Relaxed structures: Cr2Ta2C3

In Cr2Ta2C3, every Cr atom was replaced by Zr, Ru or W. Each began in the structure of Cr2Ta2C3, and the atoms and the lattice relaxed within its symmetry.

Cr2Ta2C3 (C2/m), relaxed in r2SCAN+rVV10:
{"group": "C2/m", "cell": {"a": 10.314, "b": 3.011, "c": 5.134, "beta": 109.44}, "sites": [["C", "2a", 0, 0, 0], ["C", "4i", 0.2429, 0, 0.7461], ["Cr", "4i", 0.1564, 0, 0.3413], ["Ta", "4i", 0.11, 0.5, 0.8352]]}

Cr2Ta2C3 (C2/m), relaxed in HSE06:
{"group": "C2/m", "cell": {"a": 10.249, "b": 3.011, "c": 5.153, "beta": 110.15}, "sites": [["C", "2a", 0, 0, 0], ["C", "4i", 0.241, 0, 0.7449], ["Cr", "4i", 0.1604, 0, 0.3418], ["Ta", "4i", 0.1088, 0.5, 0.8371]]}

Cr2Ta2C3 (C2/m), relaxed in HSE03:
{"group": "C2/m", "cell": {"a": 10.262, "b": 3.01, "c": 5.149, "beta": 110.02}, "sites": [["C", "2a", 0, 0, 0], ["C", "4i", 0.2415, 0, 0.7448], ["Cr", "4i", 0.1598, 0, 0.3415], ["Ta", "4i", 0.109, 0.5, 0.837]]}

Zr2Ta2C3 (C2/m), relaxed in r2SCAN:
{"group": "C2/m", "cell": {"a": 10.584, "b": 3.191, "c": 5.648, "beta": 98.09}, "sites": [["C", "2a", 0, 0, 0], ["C", "4i", 0.25, 0, 0.76], ["Ta", "4i", 0.128, 0.5, 0.9], ["Zr", "4i", 0.1291, 0, 0.3768]]}

Zr2Ta2C3 (C2/m), relaxed in PBEsol:
{"group": "C2/m", "cell": {"a": 10.514, "b": 3.171, "c": 5.607, "beta": 98.21}, "sites": [["C", "2a", 0, 0, 0], ["C", "4i", 0.2495, 0, 0.7588], ["Ta", "4i", 0.128, 0.5, 0.8991], ["Zr", "4i", 0.129, 0, 0.3764]]}

Zr2Ta2C3 (C2/m), relaxed in r2SCAN+rVV10:
{"group": "C2/m", "cell": {"a": 10.562, "b": 3.184, "c": 5.636, "beta": 98.09}, "sites": [["C", "2a", 0, 0, 0], ["C", "4i", 0.25, 0, 0.7598], ["Ta", "4i", 0.128, 0.5, 0.8996], ["Zr", "4i", 0.1287, 0, 0.3771]]}

Zr2Ta2C3 (C2/m), relaxed in HSE03:
{"group": "C2/m", "cell": {"a": 10.555, "b": 3.187, "c": 5.626, "beta": 98.16}, "sites": [["C", "2a", 0, 0, 0], ["C", "4i", 0.2496, 0, 0.7589], ["Ta", "4i", 0.1278, 0.5, 0.9005], ["Zr", "4i", 0.1299, 0, 0.3755]]}

Ru2Ta2C3 (C2/m), relaxed in PBEsol:
{"group": "C2/m", "cell": {"a": 10.195, "b": 3.194, "c": 5.169, "beta": 105.19}, "sites": [["C", "2a", 0, 0, 0], ["C", "4i", 0.2422, 0, 0.7502], ["Ru", "4i", 0.1554, 0, 0.3482], ["Ta", "4i", 0.1139, 0.5, 0.8565]]}

Ru2Ta2C3 (C2/m), relaxed in r2SCAN+rVV10:
{"group": "C2/m", "cell": {"a": 10.229, "b": 3.2, "c": 5.194, "beta": 105.36}, "sites": [["C", "2a", 0, 0, 0], ["C", "4i", 0.2414, 0, 0.7508], ["Ru", "4i", 0.1558, 0, 0.3489], ["Ta", "4i", 0.1135, 0.5, 0.8557]]}

Ru2Ta2C3 (C2/m), relaxed in HSE03:
{"group": "C2/m", "cell": {"a": 10.216, "b": 3.191, "c": 5.191, "beta": 105.49}, "sites": [["C", "2a", 0, 0, 0], ["C", "4i", 0.2413, 0, 0.7487], ["Ru", "4i", 0.1567, 0, 0.3491], ["Ta", "4i", 0.1134, 0.5, 0.8567]]}

W2Ta2C3 (C2/m), relaxed in PBEsol:
{"group": "C2/m", "cell": {"a": 10.241, "b": 3.067, "c": 5.25, "beta": 100.31}, "sites": [["C", "2a", 0, 0, 0], ["C", "4i", 0.2431, 0.5, 0.2504], ["Ta", "4i", 0.1237, 0.5, 0.8623], ["W", "4i", 0.1245, 0, 0.3655]]}

W2Ta2C3 (C2/m), relaxed in r2SCAN+rVV10:
{"group": "C2/m", "cell": {"a": 10.288, "b": 3.068, "c": 5.254, "beta": 100.08}, "sites": [["C", "2a", 0, 0, 0], ["C", "4i", 0.2421, 0.5, 0.2497], ["Ta", "4i", 0.1235, 0.5, 0.8588], ["W", "4i", 0.1223, 0, 0.3645]]}

W2Ta2C3 (C2/m), relaxed in HSE06:
{"group": "C2/m", "cell": {"a": 10.282, "b": 3.068, "c": 5.244, "beta": 100.12}, "sites": [["C", "2a", 0, 0, 0], ["C", "4i", 0.2427, 0.5, 0.2503], ["Ta", "4i", 0.1242, 0.5, 0.8604], ["W", "4i", 0.1233, 0, 0.362]]}

W2Ta2C3 (C2/m), relaxed in HSE03:
{"group": "C2/m", "cell": {"a": 10.28, "b": 3.071, "c": 5.251, "beta": 100.21}, "sites": [["C", "2a", 0, 0, 0], ["C", "4i", 0.2429, 0.5, 0.2502], ["Ta", "4i", 0.1241, 0.5, 0.861], ["W", "4i", 0.1239, 0, 0.3626]]}

Ru2Ta2C3 (C2/m), held on the lattice of Cr2Ta2C3, relaxed in r2SCAN:
{"group": "C2/m", "cell": {"a": 10.329, "b": 3.019, "c": 5.148, "beta": 109.43}, "sites": [["C", "2a", 0, 0, 0], ["C", "4i", 0.2398, 0, 0.7569], ["Ru", "4i", 0.1549, 0, 0.3469], ["Ta", "4i", 0.107, 0.5, 0.8357]]}

Ru2Ta2C3 (C2/m), held on the lattice of Cr2Ta2C3, relaxed in PBEsol:
{"group": "C2/m", "cell": {"a": 10.286, "b": 3.001, "c": 5.117, "beta": 109.24}, "sites": [["C", "2a", 0, 0, 0], ["C", "4i", 0.2407, 0, 0.7574], ["Ru", "4i", 0.1541, 0, 0.3468], ["Ta", "4i", 0.1069, 0.5, 0.8355]]}

Ru2Ta2C3 (C2/m), held on the lattice of Cr2Ta2C3, relaxed in r2SCAN+rVV10:
{"group": "C2/m", "cell": {"a": 10.313, "b": 3.011, "c": 5.134, "beta": 109.44}, "sites": [["C", "2a", 0, 0, 0], ["C", "4i", 0.2402, 0, 0.7578], ["Ru", "4i", 0.1546, 0, 0.3473], ["Ta", "4i", 0.1065, 0.5, 0.834]]}

Ru2Ta2C3 (C2/m), held on the lattice of Cr2Ta2C3, relaxed in HSE03:
{"group": "C2/m", "cell": {"a": 10.26, "b": 3.011, "c": 5.15, "beta": 110.05}, "sites": [["C", "2a", 0, 0, 0], ["C", "4i", 0.2396, 0, 0.7549], ["Ru", "4i", 0.1557, 0, 0.3469], ["Ta", "4i", 0.1068, 0.5, 0.8356]]}
